Relaxed structures: NbPtS2TeSe

The Se and Te atoms of NbPtS2TeSe were arranged in different patterns on the sites that they share. All patterns used one cell of 12 atoms with 4 of these sites, and the atoms and the lattice relaxed.

NbPtS2TeSe (P1), P1 order with 80% unlike pairs, relaxed in r2SCAN+D3(BJ) (VASP):
12
Lattice="-3.7598 1.7573 -5.649 -6.6959 -1.8003 -0.2581 -2.9103 3.5488 5.3995" pbc="T T T"
Te -6.055 1.742 -4.643
Nb -5.405 -0.084 -2.566
Nb -5.348 3.602 -2.616
S -7.643 0.002 -1.986
S -7.561 3.523 -1.903
S -4.324 1.756 -1.333
Pt -6.592 1.765 -0.462
Se -8.774 1.771 0.863
Se -6.016 -0.061 1.202
Te -5.792 3.551 1.388
S -7.176 1.742 4.112
Pt -9.51 1.726 4.899

NbPtS2TeSe (P1), P1 order with 80% unlike pairs, relaxed in rev-vdW-DF2 (VASP):
12
Lattice="-3.703 1.7646 -5.6179 -6.6358 -1.7921 -0.2244 -2.9179 3.5568 5.402" pbc="T T T"
Te -6.011 1.754 -4.601
Nb -5.296 3.599 -2.552
Nb -5.344 -0.064 -2.514
S -7.612 0.005 -1.986
S -7.541 3.536 -1.904
S -4.235 1.766 -1.293
Pt -6.528 1.774 -0.455
Se -8.729 1.783 0.904
Se -5.956 -0.043 1.258
Te -5.73 3.562 1.436
S -7.103 1.76 4.152
Pt -9.456 1.747 4.914

NbPtS2TeSe (P1), P1 order with 60% unlike pairs, relaxed in r2SCAN+D3(BJ) (VASP):
12
Lattice="-3.7472 1.7706 -5.5994 -6.7035 -1.7872 -0.2186 -2.979 3.5602 5.4024" pbc="T T T"
Se -5.894 1.778 -4.53
Nb -5.459 0.095 -2.564
Nb -5.393 3.476 -2.609
S -7.692 -0.021 -1.986
S -7.607 3.579 -1.88
S -4.303 1.777 -1.257
Pt -6.634 1.822 -0.48
Te -9.026 1.815 0.749
Se -6.076 0.052 1.213
Te -5.895 3.561 1.402
S -7.354 1.805 4.05
Pt -9.63 1.795 4.936

NbPtS2TeSe (P1), P1 order with 60% unlike pairs, relaxed in rev-vdW-DF2 (VASP):
12
Lattice="-3.6923 1.7741 -5.5672 -6.6522 -1.7922 -0.1863 -2.9789 3.5584 5.3976" pbc="T T T"
Se -5.856 1.78 -4.487
Nb -5.404 0.082 -2.51
Nb -5.341 3.498 -2.545
S -7.669 -0.029 -1.991
S -7.586 3.574 -1.883
S -4.23 1.779 -1.22
Pt -6.572 1.817 -0.469
Te -8.977 1.811 0.786
Se -6.021 0.038 1.266
Te -5.831 3.575 1.448
S -7.26 1.803 4.08
Pt -9.571 1.789 4.93

NbPtS2TeSe (P1), relaxed in r2SCAN+D3(BJ) (VASP):
12
Lattice="-3.7724 1.78 -5.7392 -6.6238 -1.7944 -0.303 -2.8677 3.5507 5.4439" pbc="T T T"
Te -6.073 1.797 -4.72
Nb -5.297 0.015 -2.653
Nb -5.305 3.578 -2.649
S -7.53 0.01 -2.029
S -7.538 3.572 -2.025
S -4.231 1.797 -1.379
Pt -6.566 1.792 -0.568
Te -8.932 1.785 0.72
Se -5.987 0.01 1.15
Se -5.995 3.572 1.154
S -7.09 1.786 4.061
Pt -9.426 1.78 4.872

NbPtS2TeSe (P1), relaxed in rev-vdW-DF2 (VASP):
12
Lattice="-3.7195 1.7829 -5.7022 -6.5804 -1.7968 -0.2683 -2.8775 3.556 5.4415" pbc="T T T"
Te -6.033 1.8 -4.679
Nb -5.253 0.016 -2.595
Nb -5.261 3.584 -2.591
S -7.512 0.009 -2.023
S -7.52 3.576 -2.019
S -4.16 1.801 -1.339
Pt -6.513 1.795 -0.553
Te -8.902 1.788 0.759
Se -5.935 0.011 1.202
Se -5.943 3.578 1.206
S -7.03 1.789 4.099
Pt -9.382 1.783 4.885
